Relaxed structures: RuFeCoGa

In RuFeCoGa, every Fe atom was replaced by V, Cr or Ni. Each began in the structure of RuFeCoGa, and the atoms and the lattice relaxed within its symmetry.

RuFeCoGa (F-43m), spin-polarized, relaxed in LDA (our DFT code):
{"group": "F-43m", "cell": {"a": 5.739}, "sites": [["Co", "4d", 0.25, 0.25, 0.75], ["Fe", "4a", 0, 0, 0], ["Ga", "4b", 0, 0, 0.5], ["Ru", "4c", 0.25, 0.25, 0.25]]}

RuFeCoGa (F-43m), spin-polarized, relaxed in r2SCAN+rVV10 (our DFT code):
{"group": "F-43m", "cell": {"a": 5.826}, "sites": [["Co", "4d", 0.25, 0.25, 0.75], ["Fe", "4a", 0, 0, 0], ["Ga", "4b", 0, 0, 0.5], ["Ru", "4c", 0.25, 0.25, 0.25]]}

RuFeCoGa (F-43m), spin-polarized, relaxed in r2SCAN-L (VASP):
{"group": "F-43m", "cell": {"a": 5.86}, "sites": [["Co", "4d", 0.25, 0.25, 0.75], ["Fe", "4a", 0, 0, 0], ["Ga", "4b", 0, 0, 0.5], ["Ru", "4c", 0.25, 0.25, 0.25]]}

RuFeCoGa (F-43m), spin-polarized, relaxed in HISS (our DFT code):
{"group": "F-43m", "cell": {"a": 5.883}, "sites": [["Co", "4d", 0.25, 0.25, 0.75], ["Fe", "4a", 0, 0, 0], ["Ga", "4b", 0, 0, 0.5], ["Ru", "4c", 0.25, 0.25, 0.25]]}

RuFeCoGa (F-43m), spin-polarized, relaxed in HSE06 (our DFT code):
{"group": "F-43m", "cell": {"a": 5.887}, "sites": [["Co", "4d", 0.25, 0.25, 0.75], ["Fe", "4a", 0, 0, 0], ["Ga", "4b", 0, 0, 0.5], ["Ru", "4c", 0.25, 0.25, 0.25]]}

RuVCoGa (F-43m), spin-polarized, relaxed in LDA (our DFT code):
{"group": "F-43m", "cell": {"a": 5.779}, "sites": [["Co", "4d", 0.25, 0.25, 0.75], ["Ga", "4b", 0, 0, 0.5], ["Ru", "4c", 0.25, 0.25, 0.25], ["V", "4a", 0, 0, 0]]}

RuVCoGa (F-43m), spin-polarized, relaxed in r2SCAN+rVV10 (our DFT code):
{"group": "F-43m", "cell": {"a": 5.856}, "sites": [["Co", "4d", 0.25, 0.25, 0.75], ["Ga", "4b", 0, 0, 0.5], ["Ru", "4c", 0.25, 0.25, 0.25], ["V", "4a", 0, 0, 0]]}

RuVCoGa (F-43m), spin-polarized, relaxed in r2SCAN-L (VASP):
{"group": "F-43m", "cell": {"a": 5.892}, "sites": [["Co", "4d", 0.25, 0.25, 0.75], ["Ga", "4b", 0, 0, 0.5], ["Ru", "4c", 0.25, 0.25, 0.25], ["V", "4a", 0, 0, 0]]}

RuVCoGa (F-43m), spin-polarized, relaxed in HSE06 (our DFT code):
{"group": "F-43m", "cell": {"a": 5.895}, "sites": [["Co", "4d", 0.25, 0.25, 0.75], ["Ga", "4b", 0, 0, 0.5], ["Ru", "4c", 0.25, 0.25, 0.25], ["V", "4a", 0, 0, 0]]}

RuCrCoGa (F-43m), spin-polarized, relaxed in PBEsol (VASP):
{"group": "F-43m", "cell": {"a": 5.797}, "sites": [["Co", "4d", 0.25, 0.25, 0.75], ["Cr", "4a", 0, 0, 0], ["Ga", "4b", 0, 0, 0.5], ["Ru", "4c", 0.25, 0.25, 0.25]]}

RuCrCoGa (F-43m), spin-polarized, relaxed in LDA (our DFT code):
{"group": "F-43m", "cell": {"a": 5.743}, "sites": [["Co", "4d", 0.25, 0.25, 0.75], ["Cr", "4a", 0, 0, 0], ["Ga", "4b", 0, 0, 0.5], ["Ru", "4c", 0.25, 0.25, 0.25]]}

RuCrCoGa (F-43m), spin-polarized, relaxed in r2SCAN+rVV10 (our DFT code):
{"group": "F-43m", "cell": {"a": 5.821}, "sites": [["Co", "4d", 0.25, 0.25, 0.75], ["Cr", "4a", 0, 0, 0], ["Ga", "4b", 0, 0, 0.5], ["Ru", "4c", 0.25, 0.25, 0.25]]}

RuCrCoGa (F-43m), spin-polarized, relaxed in r2SCAN-L (VASP):
{"group": "F-43m", "cell": {"a": 5.851}, "sites": [["Co", "4d", 0.25, 0.25, 0.75], ["Cr", "4a", 0, 0, 0], ["Ga", "4b", 0, 0, 0.5], ["Ru", "4c", 0.25, 0.25, 0.25]]}

RuNiCoGa (F-43m), spin-polarized, relaxed in PBEsol (VASP):
{"group": "F-43m", "cell": {"a": 5.76}, "sites": [["Co", "4d", 0.25, 0.25, 0.75], ["Ga", "4b", 0, 0, 0.5], ["Ni", "4a", 0, 0, 0], ["Ru", "4c", 0.25, 0.25, 0.25]]}

RuNiCoGa (F-43m), spin-polarized, relaxed in LDA (our DFT code):
{"group": "F-43m", "cell": {"a": 5.701}, "sites": [["Co", "4d", 0.25, 0.25, 0.75], ["Ga", "4b", 0, 0, 0.5], ["Ni", "4a", 0, 0, 0], ["Ru", "4c", 0.25, 0.25, 0.25]]}

RuNiCoGa (F-43m), spin-polarized, relaxed in r2SCAN+rVV10 (our DFT code):
{"group": "F-43m", "cell": {"a": 5.784}, "sites": [["Co", "4d", 0.25, 0.25, 0.75], ["Ga", "4b", 0, 0, 0.5], ["Ni", "4a", 0, 0, 0], ["Ru", "4c", 0.25, 0.25, 0.25]]}

RuNiCoGa (F-43m), spin-polarized, relaxed in r2SCAN-L (VASP):
{"group": "F-43m", "cell": {"a": 5.824}, "sites": [["Co", "4d", 0.25, 0.25, 0.75], ["Ga", "4b", 0, 0, 0.5], ["Ni", "4a", 0, 0, 0], ["Ru", "4c", 0.25, 0.25, 0.25]]}

RuNiCoGa (F-43m), spin-polarized, relaxed in HISS (our DFT code):
{"group": "F-43m", "cell": {"a": 5.842}, "sites": [["Co", "4d", 0.25, 0.25, 0.75], ["Ga", "4b", 0, 0, 0.5], ["Ni", "4a", 0, 0, 0], ["Ru", "4c", 0.25, 0.25, 0.25]]}

RuNiCoGa (F-43m), spin-polarized, relaxed in HSE06 (our DFT code):
{"group": "F-43m", "cell": {"a": 5.852}, "sites": [["Co", "4d", 0.25, 0.25, 0.75], ["Ga", "4b", 0, 0, 0.5], ["Ni", "4a", 0, 0, 0], ["Ru", "4c", 0.25, 0.25, 0.25]]}

RuVCoGa (F-43m), held on the lattice of RuFeCoGa, spin-polarized, relaxed in r2SCAN (our DFT code):
{"group": "F-43m", "cell": {"a": 5.844}, "sites": [["Co", "4d", 0.25, 0.25, 0.75], ["Ga", "4b", 0, 0, 0.5], ["Ru", "4c", 0.25, 0.25, 0.25], ["V", "4a", 0, 0, 0]]}

RuVCoGa (F-43m), held on the lattice of RuFeCoGa, spin-polarized, relaxed in PBEsol (VASP):
{"group": "F-43m", "cell": {"a": 5.799}, "sites": [["Co", "4d", 0.25, 0.25, 0.75], ["Ga", "4b", 0, 0, 0.5], ["Ru", "4c", 0.25, 0.25, 0.25], ["V", "4a", 0, 0, 0]]}

RuVCoGa (F-43m), held on the lattice of RuFeCoGa, spin-polarized, relaxed in LDA (our DFT code):
{"group": "F-43m", "cell": {"a": 5.739}, "sites": [["Co", "4d", 0.25, 0.25, 0.75], ["Ga", "4b", 0, 0, 0.5], ["Ru", "4c", 0.25, 0.25, 0.25], ["V", "4a", 0, 0, 0]]}

RuVCoGa (F-43m), held on the lattice of RuFeCoGa, spin-polarized, relaxed in r2SCAN+rVV10 (our DFT code):
{"group": "F-43m", "cell": {"a": 5.826}, "sites": [["Co", "4d", 0.25, 0.25, 0.75], ["Ga", "4b", 0, 0, 0.5], ["Ru", "4c", 0.25, 0.25, 0.25], ["V", "4a", 0, 0, 0]]}

RuVCoGa (F-43m), held on the lattice of RuFeCoGa, spin-polarized, relaxed in r2SCAN-L (VASP):
{"group": "F-43m", "cell": {"a": 5.86}, "sites": [["Co", "4d", 0.25, 0.25, 0.75], ["Ga", "4b", 0, 0, 0.5], ["Ru", "4c", 0.25, 0.25, 0.25], ["V", "4a", 0, 0, 0]]}

RuVCoGa (F-43m), held on the lattice of RuFeCoGa, spin-polarized, relaxed in HSE06 (our DFT code):
{"group": "F-43m", "cell": {"a": 5.887}, "sites": [["Co", "4d", 0.25, 0.25, 0.75], ["Ga", "4b", 0, 0, 0.5], ["Ru", "4c", 0.25, 0.25, 0.25], ["V", "4a", 0, 0, 0]]}
